Zr4TiVN6 (P3m1)

This crystal was built from Zr4TiNbN6 (P3m1; itself made from ZrN by substitution) by replacing Nb by V.

How was it computed?
r2SCAN: meta-GGA DFT (our DFT code), gave the structure
HSE06: hybrid DFT (our DFT code), at the r2SCAN geometry
PBEsol: plane-wave DFT (our DFT code), relaxed for itself

Computing times, on virtual CPUs of a shared AMD EPYC server
Method | k-points | One run
r2SCAN (our DFT code) | 13×13×2 | 80 s on 1 CPU
r2SCAN (GPAW) | 13×13×2 | not given
PBEsol (our DFT code) | 13×13×2 | 42 s on 1 CPU
r2SCAN-L (VASP) | 13×13×2 | not given
HSE06 (our DFT code) | 12×12×2 | 81 s on 6 CPUs
One run is the wall time to compute the 12-atom cell from scratch, at fixed geometry with those k-points, plus any analysis of its bands, orbitals and charges, which differs between methods.

HSE06 tends to make a metal's bands too wide and its moments too large, so a GGA is often nearer to measurement. The density of states is a broadened average over interpolated bands, and can be 20% or more from the value at the Fermi level itself.

What does the calculation predict?
Formation energy (eV/atom): r2SCAN gives −1.756, PBEsol gives −1.749
Volume per atom (Å³): r2SCAN gives 11.06, PBEsol gives 10.82
Bulk modulus (GPa): PBEsol gives 278
Density of states within 0.4 eV of E_F (states/eV per atom): r2SCAN gives 0.44, HSE06 gives 0.35, PBEsol gives 0.44
Shear modulus (GPa): PBEsol gives 160

It has no band gap in r2SCAN, and the states at the Fermi level are mainly Zr d and V d. It has none in HSE06 either. The machine-learned potential SevenNet-0 disagrees on the shear modulus, giving 81 GPa.

What is known of its stability?
At 0 K, PBEsol finds an imaginary vibration in a supercell of 600 atoms, which may only come from too few k-points.

Where are the atoms?
data_Zr4TiVN6
_symmetry_space_group_name_H-M 'P3m1'
_symmetry_Int_Tables_number 156
_cell_length_a 3.161
_cell_length_b 3.161
_cell_length_c 15.344
_cell_angle_alpha 90
_cell_angle_beta 90
_cell_angle_gamma 120
loop_
_atom_site_label
_atom_site_fract_x
_atom_site_fract_y
_atom_site_fract_z
N1 0 0 0.9992
N2 0.3333 0.6667 0.1757
N3 0.6667 0.3333 0.3507
N4 0 0 0.5021
N5 0.3333 0.6667 0.6499
N6 0.6667 0.3333 0.8213
Ti1 0.3333 0.6667 0.431
Zr1 0.6667 0.3333 0.0873
Zr2 0 0 0.2624
Zr3 0 0 0.7343
Zr4 0.3333 0.6667 0.9111
V1 0.6667 0.3333 0.575